Relaxed structures: Ca4PbTe5

Hydrostatic pressure was applied to Ca4PbTe5. The atoms and the lattice relaxed at each pressure.

Ca4PbTe5 (I4/mmm), at 0.5 GPa, relaxed in r2SCAN:
{"group": "I4/mmm", "cell": {"a": 4.52, "c": 31.985}, "sites": [["Ca", "4e", 0, 0, 0.2008], ["Ca", "4e", 0, 0, 0.3994], ["Pb", "2a", 0, 0, 0], ["Te", "2b", 0, 0, 0.5], ["Te", "4e", 0, 0, 0.1014], ["Te", "4e", 0, 0, 0.2999]]}

Ca4PbTe5 (I4/mmm), at 0.5 GPa, relaxed in PBEsol:
{"group": "I4/mmm", "cell": {"a": 4.459, "c": 31.55}, "sites": [["Ca", "4e", 0, 0, 0.2009], ["Ca", "4e", 0, 0, 0.3994], ["Pb", "2a", 0, 0, 0], ["Te", "2b", 0, 0, 0.5], ["Te", "4e", 0, 0, 0.1014], ["Te", "4e", 0, 0, 0.2999]]}

Ca4PbTe5 (I4/mmm), at 1 GPa, relaxed in r2SCAN:
{"group": "I4/mmm", "cell": {"a": 4.502, "c": 31.862}, "sites": [["Ca", "4e", 0, 0, 0.2008], ["Ca", "4e", 0, 0, 0.3994], ["Pb", "2a", 0, 0, 0], ["Te", "2b", 0, 0, 0.5], ["Te", "4e", 0, 0, 0.1015], ["Te", "4e", 0, 0, 0.2999]]}

Ca4PbTe5 (I4/mmm), at 1 GPa, relaxed in PBEsol:
{"group": "I4/mmm", "cell": {"a": 4.442, "c": 31.432}, "sites": [["Ca", "4e", 0, 0, 0.2009], ["Ca", "4e", 0, 0, 0.3994], ["Pb", "2a", 0, 0, 0], ["Te", "2b", 0, 0, 0.5], ["Te", "4e", 0, 0, 0.1015], ["Te", "4e", 0, 0, 0.2999]]}

Ca4PbTe5 (I4/mmm), at 2 GPa, relaxed in r2SCAN:
{"group": "I4/mmm", "cell": {"a": 4.471, "c": 31.634}, "sites": [["Ca", "4e", 0, 0, 0.2008], ["Ca", "4e", 0, 0, 0.3994], ["Pb", "2a", 0, 0, 0], ["Te", "2b", 0, 0, 0.5], ["Te", "4e", 0, 0, 0.1015], ["Te", "4e", 0, 0, 0.2999]]}

Ca4PbTe5 (I4/mmm), at 2 GPa, relaxed in PBEsol:
{"group": "I4/mmm", "cell": {"a": 4.412, "c": 31.213}, "sites": [["Ca", "4e", 0, 0, 0.2009], ["Ca", "4e", 0, 0, 0.3995], ["Pb", "2a", 0, 0, 0], ["Te", "2b", 0, 0, 0.5], ["Te", "4e", 0, 0, 0.1015], ["Te", "4e", 0, 0, 0.2999]]}
